Orthorhombic ZrCrCu6 from first principles

This crystal was built from ZrMoNi6 (Pmm2; itself made from TaNi3 by substitution) by replacing Ni by Cu, then replacing Mo by Cr.

How was it computed?
Structure relaxed by PBE in the program VASP. Relaxed separately: the machine-learned potential MACE-MPA-0.

Computing times, on virtual CPUs of a shared server
Method | k-points | One run
PBE (VASP) | 8×6×8 | 4.3 min on 8 CPUs
MACE-MPA-0 | n/a | under 1 s on 1 CPU
One run is the wall time to compute the 8-atom cell from scratch, at fixed geometry with those k-points, plus any analysis of its bands, orbitals and charges, which differs between methods.

The density of states is a broadened average over interpolated bands, and can be 20% or more from the value at the Fermi level itself. The spins were started parallel, and another order may lie lower.

What does the calculation predict?
Property | PBE | MACE-MPA-0
Formation energy (eV/atom) | 0.058 | 0.053
Spin moment per atom (μB) | 0.40 | n/a
Volume per atom (Å³) | 13.71 | 13.73
Bulk modulus (GPa) | n/a | 132
Density of states at E_F (states/eV per atom) | 0.59 | n/a

It has no band gap in PBE, and the states at the Fermi level are mainly Cr d and Cu d. In Quantum ESPRESSO, PBE converged to another spin state.

What is known of its stability?
At 0 K, MACE-MPA-0 finds a vibration that is very soft or unstable. In PBE it is unstable against its elements.

Where are the atoms?
Orthorhombic, Pmm2 (No. 25), with a = 4.357 Å, b = 5.491 Å, c = 4.584 Å
Cu 1c (1/2, 0, 0.705), 1b (0, 1/2, 0.327), 2g (0, 0.269, 0.836), 2h (1/2, 0.265, 0.156)
Zr 1a (0, 0, 0.339)
Cr 1d (1/2, 1/2, 0.645)